CsNaOsO4 (I-4)

This crystal was built from CsRbOsO4 (I-4) by replacing Rb by Na.

Method
Our DFT code relaxed the cell in r2SCAN, with our DFT code's soft PAW datasets, plane waves to 500 eV, Gaussian smearing of 0.02 eV. A copy was also relaxed with the hybrid HSE06 (our DFT code), PBEsol (our DFT code) and the hybrid HISS+SOC (our DFT code).

Computing times, on virtual CPUs of a shared Intel Xeon server
Method | k-points | One run
r2SCAN (our DFT code) | 5×5×5 | 68 s on 1 CPU
PBEsol (our DFT code) | 5×5×5 | 46 s on 1 CPU
r2SCAN+D3(BJ)-ATM (our DFT code) | 5×5×5 | 2.5 min on 1 CPU
SCAN+rVV10 (VASP) | 5×5×5 | not given
HSE06 (our DFT code) | 3×3×3 | 48 s on 1 CPU
HISS+SOC (our DFT code) | 3×3×3 | 8.1 min on 2 CPUs
One run is the wall time to compute the 7-atom cell from scratch, at fixed geometry with those k-points, plus any analysis of its bands, orbitals and charges, which differs between methods. Semilocal runs correct the energies, forces and stresses of HSE06 (our DFT code) and HISS+SOC (our DFT code) for a coarse k-mesh, and a single run's time leaves them out.

HISS is a doubly range-separated hybrid on PBE, with exact exchange only at middle range. The HSE06 k-mesh is coarse, which can put its gap about 0.05 eV off.

Properties
Band gap (eV): r2SCAN gives 1.43, HSE06 gives 2.53, PBEsol gives 1.19, HISS+SOC gives 3.20
Formation energy (eV/atom): r2SCAN gives −1.458, HSE06 gives −1.301, PBEsol gives −1.364
Volume per atom (Å³): r2SCAN gives 23.37, HSE06 gives 24.00, PBEsol gives 23.01, HISS+SOC gives 23.59
Mean static permittivity: r2SCAN gives 4.4
Bulk modulus (GPa): HSE06 gives 15, PBEsol gives 16, HISS+SOC gives 16
Harmonic-mean electron mass (m_e): r2SCAN gives 4.314, HSE06 gives 4.593, PBEsol gives 3.623, HISS+SOC gives 4.798
Mean electronic permittivity: r2SCAN gives 2.45
Shear modulus (GPa): HSE06 gives 6, PBEsol gives 5, HISS+SOC gives 6
Debye temperature from elasticity (K): HSE06 gives 138, PBEsol gives 133, HISS+SOC gives 140

In r2SCAN the gap is indirect; the valence edge is mainly O p and Os d; the conduction edge is mainly Os d and O p.

Stability
At 0 K, r2SCAN finds no imaginary vibration at the zone centre.

Structure
Tetragonal, I-4 (No. 82), with a = 6.378 Å, c = 8.043 Å
O 8g (0.264, 0.115, 0.323)
Na 2b (0, 0, 1/2)
Cs 2a (0, 0, 0)
Os 2d (1/2, 0, 1/4)

Cs has 8 O at 3.18 to 3.21 Å; Na has 4 O at 2.32 Å; Os has 4 O at 1.78 Å.